Computed properties of YAg5Al2 (I4/mmm)

This crystal was derived from YPd5Al2 (I4/mmm) by replacing Pd by Ag.

VASP relaxed the cell in r2SCAN, with PBE PAW potentials (Al, Y_sv, Ag), a 450 eV cutoff, Gaussian smearing of 0.1 eV. A copy was also relaxed with PBEsol (VASP), the machine-learned potential PET-OMat-S and SG4 (VASP).

Computing times, on virtual CPUs of a shared Intel Xeon server
Method | k-points | One run
r2SCAN (VASP) | 9×9×9 | 4.4 min on 4 CPUs
PBEsol (VASP) | 9×9×9 | 2.3 min on 1 CPU
SG4 (VASP) | 9×9×9 | 2.4 min on 1 CPU
PET-OMat-S | n/a | under 1 s on 1 CPU
One run is the wall time to compute the 8-atom cell from scratch, at fixed geometry with those k-points, plus any analysis of its bands, orbitals and charges, which differs between methods.

The cell's proportions changed by 31% as it relaxed. SG4 is a GGA for solids, built on the semiclassical atom's expansion to fourth order. The density of states is a broadened average over interpolated bands, and can be 20% or more from the value at the Fermi level itself.

The crystal is tetragonal (I4/mmm). Its primitive cell in POSCAR format:
YAg5Al2
1.0
0 -4.7024 0
-4.7024 0 0
2.3512 -2.3512 -6.5735
Al Y Ag
2 1 5
Direct
0.259 0.741 0.4819
0.741 0.259 0.5181
0 0 0
0.5 0.5 0
0.6396 0.8604 0.7207
0.3604 0.1396 0.2793
0.1396 0.3604 0.7207
0.8604 0.6396 0.2793

At 0 K, PET-OMat-S finds it unstable against strain.

Method | Formation energy (eV/atom) | Volume per atom (Å³) | Density of states at E_F (states/eV per atom)
r2SCAN | −0.098 | 18.17 | 0.31
PBEsol | −0.150 | 17.73 | 0.32
PET-OMat-S | −0.137 | 18.81 | n/a
SG4 | n/a | 17.75 | 0.32

It has no band gap in r2SCAN, and the states at the Fermi level are mainly Ag d, Y d and Ag p.